Ir4GeSi (R-3m)

Ir4GeSi was modelled from Pt4GeSi (C2/m; itself made from Pt2Si by substitution) by replacing Pt by Ir.

Method
VASP relaxed the cell in PBEsol, with PBE PAW potentials (Si, Ge_d, Ir), a 500 eV cutoff, Gaussian smearing of 0.1 eV. A copy was also relaxed with the machine-learned potential PET-OMat-S.

Computing times, on virtual CPUs of a shared server
Method | k-points | One run
PBEsol (VASP) | 10×10×5 | 2 min on 1 CPU
r2SCAN (VASP) | 10×10×5 | 8.4 min on 2 CPUs
PET-OMat-S | n/a | under 1 s on 1 CPU
One run is the wall time to compute the 6-atom cell from scratch, at fixed geometry with those k-points, plus any analysis of its bands, orbitals and charges, which differs between methods.

The density of states is a broadened average over interpolated bands, and can be 20% or more from the value at the Fermi level itself.

Properties
Property | Method and value
Formation energy (eV/atom) | PBEsol gives −0.224, PET-OMat-S gives −0.225
Volume per atom (Å³) | PBEsol gives 15.15, PET-OMat-S gives 15.65
Bulk modulus (GPa) | PET-OMat-S gives 232
Density of states at E_F (states/eV per atom) | PBEsol gives 0.87

It has no band gap in PBEsol, and the states at the Fermi level are mainly Ir d.

Stability
At 0 K, PET-OMat-S finds no imaginary vibration in a supercell of 24 atoms.

Structure
The crystal is trigonal (R-3m). Its primitive cell in fractional coordinates:
a, b, c = 3.998, 3.998, 6.959 Å; α, β, γ = 106.69°, 106.69°, 60°
Si 0 0 0
Ge 0.5 0.5 0.5
Ir 0.627 0.627 0.881
Ir 0.373 0.373 0.119
Ir 0.1223 0.1223 0.3668
Ir 0.8777 0.8777 0.6332